Relaxed structures: LiRuF6

One point defect at a time was put into LiRuF6: F vacancy; Li interstitial; F interstitial. The perfect cell has 24 atoms. Its lattice was held, and the atoms relaxed.

LiRuF6 (P312), spin-polarized, relaxed in r2SCAN (VASP):
{"group": "P312", "cell": {"a": 4.837, "c": 4.577}, "sites": [["F", "6l", 0.023, 0.348, 0.2608], ["Li", "1a", 0, 0, 0], ["Ru", "1d", "1/3", "2/3", 0.5]]}

LiRuF6 (P312), spin-polarized, relaxed in PBEsol (VASP):
{"group": "P312", "cell": {"a": 4.896, "c": 4.61}, "sites": [["F", "6l", 0.0274, 0.3517, 0.2629], ["Li", "1a", 0, 0, 0], ["Ru", "1d", "1/3", "2/3", 0.5]]}

A neutral F vacancy in LiRuF6 (P312), 24-atom cell, spin-polarized, relaxed in r2SCAN (VASP):
23
Lattice="4.8366 0 4.5769 -2.4183 4.1886 4.5769 -2.4183 -4.1886 4.5769" pbc="T T T"
F 0.729 1.428 3.35
F 0.887 -1.35 3.399
F -1.63 -0.068 3.357
F 3.21 -0.087 3.388
F -1.53 2.731 3.364
F -1.752 -2.727 3.457
Li -0.027 0.019 4.586
F -0.819 -1.277 5.744
F 1.661 -0.079 5.779
F -0.764 1.482 5.776
Ru 2.402 -1.396 6.886
Ru -2.341 -1.335 6.901
Ru -0.026 2.812 6.864
F 0.881 -1.354 7.981
F -1.618 -0.035 8.015
F 0.718 1.48 7.954
Li 2.494 3.931 9.004
Li 0.014 0.03 9.174
F -0.928 -1.349 10.332
F 1.632 -0.164 10.293
F -3.27 -0.08 10.349
F -0.73 1.453 10.369
F 1.519 2.834 10.373

A neutral F vacancy in LiRuF6 (P312), 24-atom cell, spin-polarized, relaxed in PBEsol (VASP):
23
Lattice="4.8957 0 4.6097 -2.4479 4.2398 4.6097 -2.4479 -4.2398 4.6097" pbc="T T T"
F 0.732 1.468 3.326
F 0.917 -1.371 3.406
F -1.644 -0.092 3.394
F 3.232 -0.102 3.39
F -1.528 2.786 3.364
F -1.793 -2.748 3.496
Li 0.013 -0.008 4.644
F -0.849 -1.295 5.82
F 1.694 -0.101 5.832
F -0.751 1.502 5.807
Ru -0.027 2.844 6.897
Ru 2.436 -1.411 6.952
Ru -2.369 -1.332 6.958
F 0.908 -1.346 8.043
F 0.719 1.514 7.995
F -1.656 -0.039 8.061
Li 2.477 3.952 9.07
Li 0.027 0.066 9.24
F -0.959 -1.352 10.396
F 1.658 -0.183 10.384
F -3.313 -0.109 10.412
F -0.728 1.489 10.464
F 1.523 2.853 10.467

A neutral Li interstitial in LiRuF6 (P312), 24-atom cell, spin-polarized, relaxed in r2SCAN (VASP):
{"group": "R32", "cell": {"a": 8.377, "c": 13.731}, "sites": [["F", "18f", 0.0999, 0.5576, 0.7464], ["F", "18f", 0.1044, 0.5622, 0.4134], ["F", "18f", 0.1064, 0.5567, 0.083], ["Li", "3b", 0, 0, 0.5], ["Li", "9e", 0, 0.347, 0.5], ["Ru", "9d", 0, 0.6654, 0]]}

A neutral Li interstitial in LiRuF6 (P312), 24-atom cell, spin-polarized, relaxed in PBEsol (VASP):
{"group": "R32", "cell": {"a": 8.48, "c": 13.829}, "sites": [["F", "18f", 0.0967, 0.558, 0.2455], ["F", "18f", 0.1023, 0.8726, 0.2465], ["F", "18f", 0.1054, 0.5576, 0.5821], ["Li", "3a", 0, 0, 0], ["Li", "9d", 0, 0.3496, 0], ["Ru", "9e", 0, 0.6642, 0.5]]}

A neutral F interstitial in LiRuF6 (P312), 24-atom cell, spin-polarized, relaxed in r2SCAN (VASP):
25
Lattice="4.8366 0 4.5769 -2.4183 4.1886 4.5769 -2.4183 -4.1886 4.5769" pbc="T T T"
F 0.715 -1.378 3.05
F 3.047 -0.125 3.414
F 0.698 1.411 3.419
F -1.566 2.826 3.352
F -1.627 -2.555 3.477
F -1.568 -0.269 3.511
Li 0.022 -0.091 4.565
F 1.411 -1.321 5.205
F -0.653 1.384 5.703
F -0.872 -1.417 5.866
F 2.011 0.402 6.381
Ru 2.397 -1.368 6.813
Ru -0.04 2.77 6.81
Ru -2.417 -1.431 6.889
F 0.874 -1.373 7.911
F -1.646 -0.131 7.998
F 0.547 1.49 8.053
Li 0.018 -0.051 9.176
F -3.14 -0.119 10.218
F 1.757 -2.756 10.323
F 1.717 -0.141 10.314
F 1.499 2.845 10.299
F -0.861 -1.385 10.397
F -0.412 1.057 10.827
Li 0.002 0.016 13.667

A neutral F interstitial in LiRuF6 (P312), 24-atom cell, spin-polarized, relaxed in PBEsol (VASP):
25
Lattice="4.8957 0 4.6097 -2.4479 4.2398 4.6097 -2.4479 -4.2398 4.6097" pbc="T T T"
F 0.744 -1.404 3.077
F 3.068 -0.142 3.41
F 0.69 1.441 3.432
F -1.565 2.862 3.362
F -1.654 -2.566 3.498
F -1.581 -0.293 3.539
Li 0.033 -0.096 4.596
F 1.422 -1.329 5.272
F -0.652 1.41 5.745
F -0.897 -1.437 5.919
F 2.063 0.396 6.447
Ru -2.446 -1.452 6.936
Ru 2.432 -1.378 6.869
Ru -0.049 2.798 6.851
F 0.907 -1.382 7.963
F -1.675 -0.156 8.047
F 0.543 1.517 8.088
Li 0.004 -0.042 9.244
F -3.182 -0.152 10.288
F 1.784 -2.777 10.404
F 1.74 -0.162 10.399
F 1.503 2.891 10.387
F -0.894 -1.4 10.485
F -0.394 1.095 10.913
Li -0.008 0.027 13.739
